Relaxed structures: NbWS2Se2

The amount of Cl in NbWS2Se2 was varied, by putting it in place of one Se atom in cells of 24 and 12 atoms. In each cell the atoms and the lattice relaxed.

Cl substituting for Se in NbWS2Se2 (P-6m2), 12.5% Cl, relaxed in rev-vdW-DF2 (VASP):
{"group": "P3m1", "cell": {"a": 6.573, "c": 12.662}, "sites": [["Cl", "1b", "1/3", "2/3", 0.3749], ["Nb", "1a", 0, 0, 0.5003], ["Nb", "3d", 0.5073, 0.0147, 0.5004], ["S", "1a", 0, 0, 0.1207], ["S", "1a", 0, 0, 0.878], ["S", "3d", 0.0001, 0.5001, 0.8779], ["S", "3d", 0.0002, 0.5001, 0.1208], ["Se", "1b", "1/3", "2/3", 0.6322], ["Se", "3d", 0.332, 0.166, 0.3607], ["Se", "3d", 0.3335, 0.1668, 0.6389], ["W", "1b", "1/3", "2/3", 0.9993], ["W", "3d", 0.3334, 0.1667, 0.9994]]}

Cl substituting for Se in NbWS2Se2 (P-6m2), 25% Cl, relaxed in rev-vdW-DF2 (VASP):
12
Lattice="3.2689 0 0 -1.6345 2.831 0 0 0 25.3349" pbc="T T T"
W 0 0 0.023
S 0 1.887 1.565
Cl 0 0 4.621
Nb 0 1.887 6.296
Se 0 0 8.034
S 0 1.887 11.113
W 0 0 12.657
S 0 1.887 14.2
Se 0 0 17.255
Nb 0 1.887 19.006
Se 0 0 20.759
S 0 1.887 23.812
